Ta2NbWO8 (C2/m)

The starting structure is that of NbO2 (P4_2/mnm), with 1/2 of the Nb replaced by Ta and 1/4 of the Nb replaced by W in one ordered arrangement.

Method
We optimised the atoms and lattice with plane-wave PBE in Quantum ESPRESSO, keeping the symmetry. For comparison we relaxed it with the machine-learned potential PET-OMat-S.

Computing times, on virtual CPUs of a shared server
Method | k-points | One run
PBE (Quantum ESPRESSO) | 7×7×7 | 3.9 min on 16 CPUs
PET-OMat-S | n/a | under 1 s on 1 CPU
One run is the wall time to compute the 12-atom cell from scratch, at fixed geometry with those k-points, plus any analysis of its bands, orbitals and charges, which differs between methods.

A machine-learned potential finds that this structure, once disturbed, distorts and gains at least 9 meV per atom. The density of states is a broadened average over interpolated bands, and can be 20% or more from the value at the Fermi level itself.

Structure
{"space_group": "C2/m (No. 12)", "abc_angstrom": [9.96, 5.698, 4.98], "angles": [90, 90.21, 90], "sites": [["O", "8j", 0.1071, 0.2435, 0.2851], ["O", "4i", 0.3566, 0, 0.2086], ["O", "4i", 0.1435, 0, 0.7823], ["Nb", "2d", 0, 0.5, 0.5], ["Ta", "4e", 0.25, 0.25, 0], ["W", "2c", 0, 0, 0.5]]}

Stability
At 0 K, PET-OMat-S finds it unstable, with imaginary vibration at the zone centre (down to 105i cm⁻¹).

Properties
Property | PBE | PET-OMat-S
Formation energy (eV/atom) | −2.347 | n/a
Volume per atom (Å³) | 11.78 | 12.34
Bulk modulus (GPa) | n/a | 198
Density of states within 0.4 eV of E_F (states/eV per atom) | 0.45 | n/a

It has no band gap in PBE, and the states at the Fermi level are mainly W d and Ta d.